Computed properties of Ba4BiAs (Cmcm)

The starting structure is that of Ba2Bi (I4/mmm), with 1/2 of the Bi replaced by As in one ordered arrangement.

The geometry is from PBE (Quantum ESPRESSO, 45 Ry cutoff) under symmetry constraints. Values from the machine-learned potential PET-OMAD-S follow a separate relaxation.

Computing times, on virtual CPUs of a shared server
Method | k-points | One run
PBE (Quantum ESPRESSO) | 5×5×5 | 3.1 min on 16 CPUs
PET-OMAD-S | n/a | under 1 s on 1 CPU
One run is the wall time to compute the 12-atom cell from scratch, at fixed geometry with those k-points, plus any analysis of its bands, orbitals and charges, which differs between methods.

A machine-learned potential finds that this structure, once disturbed, distorts and gains at least 5 meV per atom. The density of states is a broadened average over interpolated bands, and can be 20% or more from the value at the Fermi level itself. The k-mesh alone can make changes of about 3% in the density of states, so its trend here is hardly resolved.

data_Ba4BiAs
_symmetry_space_group_name_H-M 'Cmcm'
_symmetry_Int_Tables_number 63
_cell_length_a 7.374
_cell_length_b 18.617
_cell_length_c 7.424
_cell_angle_alpha 90
_cell_angle_beta 90
_cell_angle_gamma 90
loop_
_atom_site_label
_atom_site_fract_x
_atom_site_fract_y
_atom_site_fract_z
As1 0 0.6209 0.25
Ba1 0.25 0.25 0
Ba2 0 0.4382 0.25
Ba3 0 0.0743 0.25
Bi1 0 0.1128 0.75

Formation energy (eV/atom): PBE gives −0.800, PET-OMAD-S gives −0.795
Volume per atom (Å³): PBE gives 42.47, PET-OMAD-S gives 39.70
Bulk modulus (GPa): PET-OMAD-S gives 25
Density of states within 0.4 eV of E_F (states/eV per atom): PBE gives 0.61

It has no band gap in PBE, and the states at the Fermi level are mainly Ba d.

At 0 K, PET-OMAD-S finds a vibration that is very soft or unstable.